Relaxed structures: MoN

In MoN, every N atom was replaced by C, P or As. Each began in the structure of MoN, and the atoms and the lattice relaxed within its symmetry.

MoC (P63/mmc), relaxed in r2SCAN (VASP):
{"group": "P6_3/mmc", "cell": {"a": 2.916, "c": 5.697}, "sites": [["C", "2d", "1/3", "2/3", 0.75], ["Mo", "2a", 0, 0, 0]]}

MoAs (P63/mmc), unstable to distortion according to a learned potential, relaxed in r2SCAN (VASP):
{"group": "P6_3/mmc", "cell": {"a": 3.346, "c": 6.686}, "sites": [["As", "2d", "1/3", "2/3", 0.75], ["Mo", "2a", 0, 0, 0]]}

MoC (P63/mmc), held on the lattice of MoN, relaxed in r2SCAN (VASP):
{"group": "P6_3/mmc", "cell": {"a": 2.874, "c": 5.64}, "sites": [["C", "2d", "1/3", "2/3", 0.75], ["Mo", "2a", 0, 0, 0]]}
